Relaxed structures: V2O3

In V2O3, one V atom in 16 was replaced by Mg or Zr. All runs used one cell of 40 atoms, in which the atoms and the lattice relaxed.

V2O3 (R-3c), spin-polarized, relaxed in HISS:
{"group": "R-3c", "cell": {"a": 5.035, "c": 13.776}, "sites": [["O", "18e", 0, 0.3024, 0.25], ["V", "12c", 0, 0, 0.1487]]}

Mg substituting for V in V2O3 (R-3c), 1 in 16, spin-polarized, relaxed in r2SCAN:
{"group": "R3", "cell": {"a": 9.941, "c": 13.969}, "sites": [["Mg", "3a", 0, 0, 0.6427], ["O", "9b", 0.0016, 0.6557, 0.2497], ["O", "9b", 0.0021, 0.344, 0.7483], ["O", "9b", 0.0022, 0.8426, 0.7504], ["O", "9b", 0.0104, 0.8329, 0.0852], ["O", "9b", 0.0161, 0.1881, 0.5813], ["O", "9b", 0.1569, 0.0019, 0.2527], ["O", "9b", 0.1657, 0.6782, 0.0859], ["O", "9b", 0.1683, 0.4951, 0.5828], ["V", "3a", 0, 0, 0.1553], ["V", "3a", 0, 0, 0.3508], ["V", "3a", 0, 0, 0.8426], ["V", "9b", 0.0014, 0.4956, 0.8488], ["V", "9b", 0.0024, 0.5042, 0.6533], ["V", "9b", 0.1666, 0.8306, 0.6799], ["V", "9b", 0.1683, 0.3408, 0.4845]]}

Zr substituting for V in V2O3 (R-3c), 1 in 16, spin-polarized, relaxed in HISS:
{"group": "R3", "cell": {"a": 10.134, "c": 13.85}, "sites": [["O", "9b", 0, 0.1512, 0.2503], ["O", "9b", 0.0006, 0.6502, 0.2507], ["O", "9b", 0.0016, 0.3485, 0.7498], ["O", "9b", 0.0019, 0.8486, 0.7509], ["O", "9b", 0.0149, 0.8348, 0.0832], ["O", "9b", 0.0153, 0.1882, 0.583], ["O", "9b", 0.1667, 0.6807, 0.0849], ["O", "9b", 0.1675, 0.4867, 0.5829], ["V", "3a", 0, 0, 0.1508], ["V", "3a", 0, 0, 0.3504], ["V", "3a", 0, 0, 0.8543], ["V", "9b", 0.0046, 0.504, 0.8482], ["V", "9b", 0.1668, 0.8323, 0.9829], ["V", "9b", 0.1672, 0.3353, 0.4823], ["V", "9b", 0.1692, 0.3399, 0.6845], ["Zr", "3a", 0, 0, 0.6432]]}
